Relaxed structures: Co2GeSi

One point defect at a time was put into Co2GeSi: Co vacancy (site 3 of 4); Ge vacancy (site 2 of 2). The perfect cell has 32 atoms. Its lattice was held, and the atoms relaxed.

Co2GeSi (R3), relaxed in r2SCAN+rVV10:
{"group": "R3", "cell": {"a": 6.312, "c": 15.527}, "sites": [["Co", "3a", 0, 0, 0.4252], ["Co", "3a", 0, 0, 0.9315], ["Co", "9b", 0.0206, 0.2595, 0.6875], ["Co", "9b", 0.0256, 0.2625, 0.1936], ["Ge", "3a", 0, 0, 0.0793], ["Ge", "9b", 0.1042, 0.7127, 0.4743], ["Si", "3a", 0, 0, 0.5791], ["Si", "9b", 0.1078, 0.7094, 0.9729]]}

A neutral Co vacancy (site 3 of 4) in Co2GeSi (R3), 32-atom cell, relaxed in r2SCAN:
31
Lattice="-6.3274 0 0 -3.1637 5.4797 0 3.1637 1.8266 -10.3771" pbc="T T T"
Co -0.828 2.33 -10.069
Co -0.65 5.062 -10.068
Ge -3.172 1.864 -9.128
Co -3.17 5.46 -8.968
Ge -5.311 4.907 -8.278
Ge 0.569 2.153 -8.186
Ge -1.587 3.907 -8.195
Co -1.589 1.696 -7.357
Co -3.866 3.282 -7.391
Co -0.913 6.018 -7.369
Si -3.168 5.493 -6.556
Co -0.01 3.659 -6.248
Si -4.727 2.067 -5.61
Si -2.179 3.069 -5.607
Si -5.748 5.835 -5.624
Co -0.698 1.425 -4.851
Co -4.047 4.17 -4.88
Co -1.586 5.38 -4.868
Ge -6.33 3.651 -3.952
Co -3.162 1.832 -3.76
Ge -5.299 1.254 -2.972
Ge -2.592 3.978 -3.003
Ge -4.768 5.74 -2.978
Co -4.745 3.517 -2.189
Co -7.018 5.059 -2.168
Co -0.922 2.342 -2.124
Si -3.105 1.847 -1.329
Co -3.175 5.496 -1.013
Si -5.78 2.21 -0.408
Si -7.896 3.793 -0.39
Si -5.342 4.861 -0.439

A neutral Co vacancy (site 3 of 4) in Co2GeSi (R3), 32-atom cell, relaxed in PBEsol:
31
Lattice="-6.3232 0 0 -3.1616 5.4761 0 3.1616 1.8254 -10.367" pbc="T T T"
Co -0.838 2.33 -10.057
Co -0.656 5.063 -10.054
Ge -3.172 1.86 -9.121
Co -3.167 5.459 -8.958
Ge -5.309 4.895 -8.273
Ge 0.57 2.152 -8.182
Ge -1.585 3.904 -8.186
Co -1.589 1.69 -7.353
Co -3.858 3.279 -7.381
Co -0.912 6.014 -7.363
Si -3.166 5.487 -6.551
Co -0.008 3.656 -6.25
Si -4.726 2.066 -5.602
Si -2.173 3.068 -5.601
Si -5.743 5.827 -5.618
Co -4.047 4.168 -4.871
Co -1.583 5.372 -4.861
Co -0.693 1.426 -4.848
Ge -6.325 3.649 -3.946
Co -3.159 1.831 -3.753
Ge -5.297 1.254 -2.97
Ge -2.589 3.978 -2.999
Ge -4.761 5.735 -2.981
Co -4.742 3.513 -2.184
Co -7.007 5.062 -2.164
Co -0.924 2.344 -2.126
Si -3.104 1.845 -1.324
Co -3.173 5.493 -1.021
Si -5.781 2.201 -0.404
Si -7.895 3.8 -0.392
Si -5.337 4.864 -0.435

A neutral Co vacancy (site 3 of 4) in Co2GeSi (R3), 32-atom cell, relaxed in r2SCAN+rVV10:
31
Lattice="-6.3124 0 0 -3.1562 5.4667 0 3.1562 1.8222 -10.3513" pbc="T T T"
Co -0.831 2.327 -10.041
Co -0.648 5.052 -10.041
Ge -3.166 1.86 -9.107
Co -3.162 5.448 -8.945
Ge -5.299 4.894 -8.257
Ge 0.569 2.15 -8.167
Ge -1.583 3.897 -8.174
Co -3.853 3.275 -7.372
Co -0.912 6.004 -7.351
Co -1.586 1.689 -7.34
Si -3.161 5.48 -6.541
Co -0.009 3.65 -6.239
Si -4.716 2.061 -5.595
Si -2.174 3.062 -5.593
Si -5.733 5.821 -5.61
Co -4.042 4.162 -4.865
Co -1.582 5.362 -4.853
Co -0.692 1.424 -4.838
Ge -6.314 3.643 -3.944
Co -3.154 1.827 -3.752
Ge -5.287 1.251 -2.964
Ge -2.585 3.969 -2.995
Ge -4.756 5.725 -2.972
Co -4.734 3.506 -2.183
Co -6.999 5.049 -2.162
Co -0.921 2.337 -2.121
Si -3.098 1.842 -1.325
Co -3.168 5.483 -1.015
Si -5.767 2.203 -0.406
Si -7.878 3.782 -0.389
Si -5.33 4.853 -0.436

A neutral Ge vacancy (site 2 of 2) in Co2GeSi (R3), 32-atom cell, spin-polarized, relaxed in r2SCAN:
{"group": "R3", "cell": {"a": 6.327, "c": 31.131}, "sites": [["Co", "3a", 0, 0, 0.0339], ["Co", "3a", 0, 0, 0.2876], ["Co", "3a", 0, 0, 0.532], ["Co", "3a", 0, 0, 0.7886], ["Co", "9b", 0.0109, 0.7587, 0.6566], ["Co", "9b", 0.0203, 0.7631, 0.1565], ["Co", "9b", 0.0205, 0.7595, 0.4021], ["Co", "9b", 0.0266, 0.7424, 0.9028], ["Ge", "3a", 0, 0, 0.459], ["Ge", "9b", 0.0774, 0.3879, 0.2649], ["Ge", "9b", 0.1032, 0.3886, 0.7627], ["Si", "3a", 0, 0, 0.2111], ["Si", "3a", 0, 0, 0.7109], ["Si", "9b", 0.1028, 0.3821, 0.0115], ["Si", "9b", 0.1101, 0.4014, 0.5152]]}

A neutral Ge vacancy (site 2 of 2) in Co2GeSi (R3), 32-atom cell, spin-polarized, relaxed in PBEsol (doubtful):
{"group": "R3", "cell": {"a": 6.323, "c": 31.101}, "sites": [["Co", "3a", 0, 0, 0.034], ["Co", "3a", 0, 0, 0.2878], ["Co", "3a", 0, 0, 0.5326], ["Co", "3a", 0, 0, 0.7879], ["Co", "9b", 0.0131, 0.7603, 0.6569], ["Co", "9b", 0.0195, 0.7611, 0.1562], ["Co", "9b", 0.0223, 0.7606, 0.4025], ["Co", "9b", 0.0278, 0.7469, 0.9024], ["Ge", "3a", 0, 0, 0.4593], ["Ge", "9b", 0.0796, 0.3885, 0.2651], ["Ge", "9b", 0.104, 0.3902, 0.7626], ["Si", "3a", 0, 0, 0.2111], ["Si", "3a", 0, 0, 0.7107], ["Si", "9b", 0.1042, 0.3833, 0.0114], ["Si", "9b", 0.1088, 0.3993, 0.515]]}

A neutral Ge vacancy (site 2 of 2) in Co2GeSi (R3), 32-atom cell, spin-polarized, relaxed in r2SCAN+rVV10:
{"group": "R3", "cell": {"a": 6.312, "c": 31.054}, "sites": [["Co", "3a", 0, 0, 0.2114], ["Co", "3a", 0, 0, 0.4678], ["Co", "3a", 0, 0, 0.7124], ["Co", "3a", 0, 0, 0.9661], ["Co", "9b", 0.0763, 0.6935, 0.7638], ["Co", "9b", 0.0923, 0.6783, 0.0101], ["Co", "9b", 0.0931, 0.6876, 0.2646], ["Co", "9b", 0.0968, 0.6878, 0.5103], ["Ge", "3a", 0, 0, 0.5409], ["Ge", "9b", 0.0229, 0.2786, 0.4018], ["Ge", "9b", 0.0477, 0.2779, 0.904], ["Si", "3a", 0, 0, 0.2891], ["Si", "3a", 0, 0, 0.7889], ["Si", "9b", 0.0418, 0.2652, 0.1515], ["Si", "9b", 0.0489, 0.436, 0.3219]]}
